Computed properties of LaNbC2 (R-3m)

This crystal was built from YNbC2 (R-3m; itself made from HfC by substitution) by replacing Y by La.

Method
The geometry is from PBEsol (VASP, 520 eV cutoff) under symmetry constraints. Values from the machine-learned potential PET-OMat-S follow a separate relaxation.

Computing times, on virtual CPUs of a shared Intel Xeon (Granite Rapids) server
Method | k-points | One run
PBEsol (VASP) | 14×14×14 | not given
r2SCAN (our DFT code) | 14×14×14 | 1.9 min on 1 CPU
PET-OMat-S | n/a | under 1 s on 1 CPU
One run is the wall time to compute the 4-atom cell from scratch, at fixed geometry with those k-points, plus any analysis of its bands, orbitals and charges, which differs between methods.

The density of states is a broadened average over interpolated bands, and can be 20% or more from the value at the Fermi level itself. The formation energy's elemental references include diamond-cubic C. The Fermi velocity is from interpolated bands, which at times puts it 10 to 20% too low.

Structure
data_LaNbC2
_symmetry_space_group_name_H-M 'R-3m'
_symmetry_Int_Tables_number 166
_cell_length_a 3.324
_cell_length_b 3.324
_cell_length_c 17.866
_cell_angle_alpha 90
_cell_angle_beta 90
_cell_angle_gamma 120
loop_
_atom_site_label
_atom_site_fract_x
_atom_site_fract_y
_atom_site_fract_z
C1 0 0 0.2672
La1 0 0 0.5
Nb1 0 0 0

Properties
Property | PBEsol | PET-OMat-S
Formation energy (eV/atom) | −0.184 | −0.155
Volume per atom (Å³) | 14.25 | 14.80
Bulk modulus (GPa) | n/a | 170
Density of states at E_F (states/eV per atom) | 0.26 | n/a
Mean Fermi velocity (10⁵ m/s) | 4.5 | n/a

It has no band gap in PBEsol.

Stability
At 0 K, PET-OMat-S finds it unstable, with imaginary vibration in a supercell of 32 atoms (down to 87i cm⁻¹).